Relaxed structures: MgCN2

In MgCN2, every Mg atom was replaced by Cu, Zn or Cd. Each began in the structure of MgCN2, and the atoms and the lattice relaxed within its symmetry.

MgCN2 (P63/mmc), relaxed in r2SCAN (VASP):
{"group": "P6_3/mmc", "cell": {"a": 3.253, "c": 9.423}, "sites": [["C", "2c", "1/3", "2/3", 0.25], ["Mg", "2a", 0, 0, 0], ["N", "4f", "1/3", "2/3", 0.1199]]}

MgCN2 (P63/mmc), relaxed in PBEsol (VASP):
{"group": "P6_3/mmc", "cell": {"a": 3.253, "c": 9.439}, "sites": [["C", "2c", "1/3", "2/3", 0.25], ["Mg", "2a", 0, 0, 0], ["N", "4f", "1/3", "2/3", 0.1196]]}

CdCN2 (P63/mmc), relaxed in PBEsol (VASP):
{"group": "P6_3/mmc", "cell": {"a": 3.534, "c": 9.7}, "sites": [["C", "2c", "1/3", "2/3", 0.25], ["Cd", "2a", 0, 0, 0], ["N", "4f", "1/3", "2/3", 0.1226]]}
